Crystal record: Pb6Se2STe3 (Cm)

Pb6Se2STe3 was derived from Pb2SeTe (Cm; itself made from PbTe by substitution) by replacing 33.3% of the Se by S in an ordered pattern.

How was it computed?
We optimised the atoms and lattice with plane-wave r2SCAN in VASP, keeping the symmetry. We then ran the hybrid PBE0@PBE (GPAW) on the result. For comparison we relaxed it with PBEsol (VASP).

Computing times, on virtual CPUs of a shared Intel Xeon server
Method | k-points | One run
r2SCAN (VASP) | 6×4×6 | not given
r2SCAN (GPAW) | 6×4×6 | 16 min on 8 CPUs
PBEsol (VASP) | 6×4×6 | not given
GLLB-SC (GPAW) | 6×4×6 | 4.7 min on 6 CPUs
PBE0@PBE (GPAW) | 3×2×3 | 7.8 min on 4 CPUs
One run is the wall time to compute the 12-atom cell from scratch, at fixed geometry with those k-points, plus any analysis of its bands, orbitals and charges, which differs between methods.

The PBE0@PBE k-mesh misses a band edge, which was reached by a step of 0.22 eV along the r2SCAN bands. Spin-orbit coupling is left out of the properties listed below, though the crystal holds Pb and Te. The formation energy's elemental references include the S8 molecule.

Where are the atoms?
The crystal is monoclinic (Cm). Its primitive cell in fractional coordinates:
a, b, c = 4.472, 7.753, 11.816 Å; α, β, γ = 109.13°, 100.91°, 90°
S 0.9998 0.9976 0.9995
Se 0.6626 0.3238 0.3252
Se 0.5034 0.4969 0.0069
Te 0.3375 0.6664 0.675
Te 0.1613 0.8257 0.3226
Te 0.8344 0.1661 0.6689
Pb 0.0797 0.4007 0.1594
Pb 0.7485 0.746 0.497
Pb 0.4245 0.0938 0.849
Pb 0.5761 0.9295 0.1522
Pb 0.2446 0.2533 0.4892
Pb 0.9275 0.6002 0.855

What is known of its stability?
At 0 K, the machine-learned potential PET-MAD-S 1.6 finds no imaginary vibration in a supercell of 24 atoms.

What does the calculation predict?
Method | Band gap (eV) | Formation energy (eV/atom) | Volume per atom (Å³)
r2SCAN | 0.89 | −0.580 | 31.60
PBE0@PBE | 1.50 | n/a | n/a
PBEsol | 0.41 | −0.446 | 30.34

In r2SCAN the gap is nearly direct; the valence edge is mainly Pb s and Te p; the conduction edge is mainly Pb p. The tight-binding model GFN1-xTB disagrees on the volume per atom, giving 27.41 Å³.